Relaxed structures: TaRu5Si4

In TaRu5Si4, every Ta atom was replaced by Zr or Hf. Each began in the structure of TaRu5Si4, and the atoms and the lattice relaxed within its symmetry.

TaRu5Si4 (P4/mmm), relaxed in PBEsol (VASP):
{"group": "P4/mmm", "cell": {"a": 2.91, "c": 15.261}, "sites": [["Ru", "1d", 0.5, 0.5, 0.5], ["Ru", "2h", 0.5, 0.5, 0.1224], ["Ru", "2h", 0.5, 0.5, 0.3109], ["Si", "2g", 0, 0, 0.2106], ["Si", "2g", 0, 0, 0.4041], ["Ta", "1a", 0, 0, 0]]}

TaRu5Si4 (P4/mmm), relaxed in LDA (our DFT code):
{"group": "P4/mmm", "cell": {"a": 2.891, "c": 15.17}, "sites": [["Ru", "1d", 0.5, 0.5, 0.5], ["Ru", "2h", 0.5, 0.5, 0.1224], ["Ru", "2h", 0.5, 0.5, 0.3109], ["Si", "2g", 0, 0, 0.2104], ["Si", "2g", 0, 0, 0.404], ["Ta", "1a", 0, 0, 0]]}

TaRu5Si4 (P4/mmm), relaxed in SOGGA (VASP):
{"group": "P4/mmm", "cell": {"a": 2.902, "c": 15.214}, "sites": [["Ru", "1d", 0.5, 0.5, 0.5], ["Ru", "2h", 0.5, 0.5, 0.1223], ["Ru", "2h", 0.5, 0.5, 0.3108], ["Si", "2g", 0, 0, 0.2108], ["Si", "2g", 0, 0, 0.4041], ["Ta", "1a", 0, 0, 0]]}

TaRu5Si4 (P4/mmm), relaxed in HSE06 (our DFT code):
{"group": "P4/mmm", "cell": {"a": 2.897, "c": 15.294}, "sites": [["Ru", "1d", 0.5, 0.5, 0.5], ["Ru", "2h", 0.5, 0.5, 0.1247], ["Ru", "2h", 0.5, 0.5, 0.3124], ["Si", "2g", 0, 0, 0.211], ["Si", "2g", 0, 0, 0.4042], ["Ta", "1a", 0, 0, 0]]}

TaRu5Si4 (P4/mmm), relaxed in HISS (our DFT code):
{"group": "P4/mmm", "cell": {"a": 2.882, "c": 15.267}, "sites": [["Ru", "1d", 0.5, 0.5, 0.5], ["Ru", "2h", 0.5, 0.5, 0.1257], ["Ru", "2h", 0.5, 0.5, 0.313], ["Si", "2g", 0, 0, 0.2113], ["Si", "2g", 0, 0, 0.4043], ["Ta", "1a", 0, 0, 0]]}

ZrRu5Si4 (P4/mmm), relaxed in PBEsol (VASP):
{"group": "P4/mmm", "cell": {"a": 2.942, "c": 15.277}, "sites": [["Ru", "1d", 0.5, 0.5, 0.5], ["Ru", "2h", 0.5, 0.5, 0.1255], ["Ru", "2h", 0.5, 0.5, 0.3122], ["Si", "2g", 0, 0, 0.2114], ["Si", "2g", 0, 0, 0.4043], ["Zr", "1a", 0, 0, 0]]}

ZrRu5Si4 (P4/mmm), relaxed in LDA (our DFT code):
{"group": "P4/mmm", "cell": {"a": 2.922, "c": 15.203}, "sites": [["Ru", "1d", 0.5, 0.5, 0.5], ["Ru", "2h", 0.5, 0.5, 0.1258], ["Ru", "2h", 0.5, 0.5, 0.3124], ["Si", "2g", 0, 0, 0.2113], ["Si", "2g", 0, 0, 0.4043], ["Zr", "1a", 0, 0, 0]]}

ZrRu5Si4 (P4/mmm), relaxed in SOGGA (VASP):
{"group": "P4/mmm", "cell": {"a": 2.933, "c": 15.224}, "sites": [["Ru", "1d", 0.5, 0.5, 0.5], ["Ru", "2h", 0.5, 0.5, 0.1253], ["Ru", "2h", 0.5, 0.5, 0.3121], ["Si", "2g", 0, 0, 0.2117], ["Si", "2g", 0, 0, 0.4043], ["Zr", "1a", 0, 0, 0]]}

ZrRu5Si4 (P4/mmm), relaxed in HSE06 (our DFT code):
{"group": "P4/mmm", "cell": {"a": 2.936, "c": 15.245}, "sites": [["Ru", "1d", 0.5, 0.5, 0.5], ["Ru", "2h", 0.5, 0.5, 0.1262], ["Ru", "2h", 0.5, 0.5, 0.3129], ["Si", "2g", 0, 0, 0.2114], ["Si", "2g", 0, 0, 0.4044], ["Zr", "1a", 0, 0, 0]]}

ZrRu5Si4 (P4/mmm), relaxed in HISS (our DFT code):
{"group": "P4/mmm", "cell": {"a": 2.919, "c": 15.244}, "sites": [["Ru", "1d", 0.5, 0.5, 0.5], ["Ru", "2h", 0.5, 0.5, 0.1278], ["Ru", "2h", 0.5, 0.5, 0.3138], ["Si", "2g", 0, 0, 0.2119], ["Si", "2g", 0, 0, 0.4047], ["Zr", "1a", 0, 0, 0]]}

HfRu5Si4 (P4/mmm), relaxed in PBEsol (VASP):
{"group": "P4/mmm", "cell": {"a": 2.952, "c": 15.069}, "sites": [["Hf", "1a", 0, 0, 0], ["Ru", "1d", 0.5, 0.5, 0.5], ["Ru", "2h", 0.5, 0.5, 0.1204], ["Ru", "2h", 0.5, 0.5, 0.3094], ["Si", "2g", 0, 0, 0.2097], ["Si", "2g", 0, 0, 0.4038]]}

HfRu5Si4 (P4/mmm), relaxed in LDA (our DFT code):
{"group": "P4/mmm", "cell": {"a": 2.931, "c": 15.014}, "sites": [["Hf", "1a", 0, 0, 0], ["Ru", "1d", 0.5, 0.5, 0.5], ["Ru", "2h", 0.5, 0.5, 0.1211], ["Ru", "2h", 0.5, 0.5, 0.3099], ["Si", "2g", 0, 0, 0.2098], ["Si", "2g", 0, 0, 0.4038]]}

HfRu5Si4 (P4/mmm), relaxed in SOGGA (VASP):
{"group": "P4/mmm", "cell": {"a": 2.943, "c": 15.033}, "sites": [["Hf", "1a", 0, 0, 0], ["Ru", "1d", 0.5, 0.5, 0.5], ["Ru", "2h", 0.5, 0.5, 0.1205], ["Ru", "2h", 0.5, 0.5, 0.3095], ["Si", "2g", 0, 0, 0.2098], ["Si", "2g", 0, 0, 0.4038]]}

HfRu5Si4 (P4/mmm), relaxed in HSE06 (our DFT code):
{"group": "P4/mmm", "cell": {"a": 2.941, "c": 15.143}, "sites": [["Hf", "1a", 0, 0, 0], ["Ru", "1d", 0.5, 0.5, 0.5], ["Ru", "2h", 0.5, 0.5, 0.1234], ["Ru", "2h", 0.5, 0.5, 0.3112], ["Si", "2g", 0, 0, 0.2107], ["Si", "2g", 0, 0, 0.4041]]}

HfRu5Si4 (P4/mmm), relaxed in HISS (our DFT code):
{"group": "P4/mmm", "cell": {"a": 2.922, "c": 15.139}, "sites": [["Hf", "1a", 0, 0, 0], ["Ru", "1d", 0.5, 0.5, 0.5], ["Ru", "2h", 0.5, 0.5, 0.1251], ["Ru", "2h", 0.5, 0.5, 0.3123], ["Si", "2g", 0, 0, 0.211], ["Si", "2g", 0, 0, 0.4043]]}
